Relaxed structures: Mg4AuCu

In Mg4AuCu, one Cu atom in 4 was replaced by Mn or Ag. All runs used one cell of 24 atoms, in which the atoms and the lattice relaxed.

Mg4AuCu (I422), relaxed in PBEsol:
{"group": "I422", "cell": {"a": 6.483, "c": 5.346}, "sites": [["Au", "2b", 0, 0, 0.5], ["Cu", "2a", 0, 0, 0], ["Mg", "8j", 0.1682, 0.3318, 0.25]]}

Mg4AuCu (I422), relaxed in r2SCAN+rVV10:
{"group": "I422", "cell": {"a": 6.467, "c": 5.361}, "sites": [["Au", "2b", 0, 0, 0.5], ["Cu", "2a", 0, 0, 0], ["Mg", "8j", 0.1683, 0.3317, 0.25]]}

Mn substituting for Cu in Mg4AuCu (I422), 1 in 4, spin-polarized, relaxed in r2SCAN:
{"group": "I422", "cell": {"a": 9.231, "c": 10.807}, "sites": [["Au", "4c", 0, 0.5, 0], ["Au", "4e", 0, 0, 0.2486], ["Cu", "2b", 0, 0, 0.5], ["Cu", "4d", 0, 0.5, 0.25], ["Mg", "16k", 0.0805, 0.2486, 0.3757], ["Mg", "16k", 0.0826, 0.2559, 0.8719], ["Mn", "2a", 0, 0, 0]]}

Mn substituting for Cu in Mg4AuCu (I422), 1 in 4, spin-polarized, relaxed in PBEsol:
{"group": "I422", "cell": {"a": 9.227, "c": 10.67}, "sites": [["Au", "4c", 0, 0.5, 0], ["Au", "4e", 0, 0, 0.2483], ["Cu", "2b", 0, 0, 0.5], ["Cu", "4d", 0, 0.5, 0.25], ["Mg", "16k", 0.0807, 0.2485, 0.375], ["Mg", "16k", 0.0831, 0.2529, 0.8745], ["Mn", "2a", 0, 0, 0]]}

Mn substituting for Cu in Mg4AuCu (I422), 1 in 4, spin-polarized, relaxed in r2SCAN+rVV10:
{"group": "I422", "cell": {"a": 9.205, "c": 10.766}, "sites": [["Au", "4c", 0, 0.5, 0], ["Au", "4e", 0, 0, 0.2488], ["Cu", "2b", 0, 0, 0.5], ["Cu", "4d", 0, 0.5, 0.25], ["Mg", "16k", 0.081, 0.2487, 0.3757], ["Mg", "16k", 0.083, 0.2558, 0.8719], ["Mn", "2a", 0, 0, 0]]}

Ag substituting for Cu in Mg4AuCu (I422), 1 in 4, relaxed in r2SCAN:
{"group": "I422", "cell": {"a": 9.199, "c": 10.882}, "sites": [["Ag", "2a", 0, 0, 0], ["Au", "4c", 0, 0.5, 0], ["Au", "4e", 0, 0, 0.2577], ["Cu", "2b", 0, 0, 0.5], ["Cu", "4d", 0, 0.5, 0.25], ["Mg", "16k", 0.08, 0.2533, 0.871], ["Mg", "16k", 0.082, 0.2512, 0.3763]]}

Ag substituting for Cu in Mg4AuCu (I422), 1 in 4, relaxed in PBEsol:
{"group": "I422", "cell": {"a": 9.193, "c": 10.812}, "sites": [["Ag", "2a", 0, 0, 0], ["Au", "4c", 0, 0.5, 0], ["Au", "4e", 0, 0, 0.2575], ["Cu", "2b", 0, 0, 0.5], ["Cu", "4d", 0, 0.5, 0.25], ["Mg", "16k", 0.0805, 0.2531, 0.8711], ["Mg", "16k", 0.0826, 0.2512, 0.3763]]}

Ag substituting for Cu in Mg4AuCu (I422), 1 in 4, relaxed in r2SCAN+rVV10:
{"group": "I422", "cell": {"a": 9.173, "c": 10.841}, "sites": [["Ag", "2a", 0, 0, 0], ["Au", "4c", 0, 0.5, 0], ["Au", "4e", 0, 0, 0.2576], ["Cu", "2b", 0, 0, 0.5], ["Cu", "4d", 0, 0.5, 0.25], ["Mg", "16k", 0.0805, 0.2532, 0.871], ["Mg", "16k", 0.0825, 0.2512, 0.3763]]}
